Relaxed structures: Ga2AsSb

A uniaxial stress strained Ga2AsSb along [001]. Positive strain is tensile. The atoms and the rest of the lattice relaxed, so that the only stress is the imposed one.

Ga2AsSb (P-4m2), +1.5% uniaxial strain along [001], relaxed in PBE (Quantum ESPRESSO) (doubtful):
{"group": "P-4m2", "cell": {"a": 4.214, "c": 6.069}, "sites": [["As", "1b", 0.5, 0.5, 0], ["Ga", "2g", 0, 0.5, 0.7667], ["Sb", "1d", 0, 0, 0.5]]}

Ga2AsSb (P-4m2), +3% uniaxial strain along [001], relaxed in PBE (Quantum ESPRESSO) (doubtful):
{"group": "P-4m2", "cell": {"a": 4.196, "c": 6.158}, "sites": [["As", "1b", 0.5, 0.5, 0], ["Ga", "2g", 0, 0.5, 0.7665], ["Sb", "1d", 0, 0, 0.5]]}

Ga2AsSb (P-4m2), +4.5% uniaxial strain along [001], relaxed in PBE (Quantum ESPRESSO) (doubtful):
{"group": "P-4m2", "cell": {"a": 4.178, "c": 6.248}, "sites": [["As", "1b", 0.5, 0.5, 0], ["Ga", "2g", 0, 0.5, 0.7664], ["Sb", "1d", 0, 0, 0.5]]}

Ga2AsSb (P-4m2), +4.5% uniaxial strain along [001], other dimensions held, relaxed in PBE (Quantum ESPRESSO) (doubtful):
{"group": "P-4m2", "cell": {"a": 4.23, "c": 6.248}, "sites": [["As", "1b", 0.5, 0.5, 0], ["Ga", "2g", 0, 0.5, 0.7662], ["Sb", "1d", 0, 0, 0.5]]}
